Tetragonal CuPTe3 from first principles

CuPTe3 was derived from CuPS3 (P42/mnm) by replacing S by Te.

Method
PBEsol: plane-wave DFT (VASP), gave the structure
MACE-MPA-0: machine-learned potential, relaxed for itself
r2SCAN: meta-GGA DFT (VASP), relaxed for itself

Computing times, on virtual CPUs of a shared Intel Xeon server
Method | k-points | One run
PBEsol (VASP) | 6×6×2 | 3.4 min on 12 CPUs
r2SCAN (VASP) | 6×6×2 | 8.3 min on 16 CPUs
HSE06 (VASP) | 3×3×1 | 9.1 min on 8 CPUs
MACE-MPA-0 | n/a | under 1 s on 1 CPU
One run is the wall time to compute the 20-atom cell from scratch, at fixed geometry with those k-points, plus any analysis of its bands, orbitals and charges, which differs between methods.

The formation energy's elemental references include orthorhombic P. The density of states is a broadened average over interpolated bands, and can be 20% or more from the value at the Fermi level itself.

Properties
Property | PBEsol | MACE-MPA-0 | r2SCAN
Formation energy (eV/atom) | 0.112 | 0.036 | 0.088
Volume per atom (Å³) | 26.36 | 29.58 | 27.83
Bulk modulus (GPa) | n/a | 8 | n/a
Density of states within 0.4 eV of E_F (states/eV per atom) | 0.50 | n/a | 0.48

It has no band gap in PBEsol, and the states at the Fermi level are mainly Te p and Cu d.

Stability
At 0 K, MACE-MPA-0 finds no imaginary vibration in a supercell of 80 atoms. In PBEsol it is unstable against its elements.

Structure
{"space_group": "P42/mnm (No. 136)", "abc_angstrom": [5.611, 5.611, 16.743], "angles": [90, 90, 90], "sites": [["P", "4e", 0, 0, 0.0997], ["Te", "4f", 0.2393, 0.2393, 0], ["Te", "8j", 0.1897, 0.1897, 0.3401], ["Cu", "4d", 0, 0.5, 0.25]]}